Relaxed structures: HfZrTi2O8

In HfZrTi2O8, every Ti atom was replaced by Si, Ge or Ta. Each began in the structure of HfZrTi2O8, and the atoms and the lattice relaxed within its symmetry.

HfZrSi2O8 (P-4m2), unstable to distortion according to a learned potential, relaxed in PBE (VASP):
{"group": "P-4m2", "cell": {"a": 3.329, "c": 11.338}, "sites": [["Hf", "1a", 0, 0, 0], ["O", "2g", 0, 0.5, 0.0882], ["O", "2g", 0, 0.5, 0.3121], ["O", "2g", 0, 0.5, 0.5902], ["O", "2g", 0, 0.5, 0.815], ["Si", "2f", 0.5, 0.5, 0.2484], ["Zr", "1d", 0, 0, 0.5]]}

HfZrTa2O8 (P-4m2), held on the lattice of HfZrTi2O8, relaxed in PBE (VASP):
{"group": "P-4m2", "cell": {"a": 3.509, "c": 10.507}, "sites": [["Hf", "1a", 0, 0, 0], ["O", "2g", 0, 0.5, 0.1005], ["O", "2g", 0, 0.5, 0.3445], ["O", "2g", 0, 0.5, 0.6035], ["O", "2g", 0, 0.5, 0.8476], ["Ta", "2f", 0.5, 0.5, 0.2493], ["Zr", "1d", 0, 0, 0.5]]}
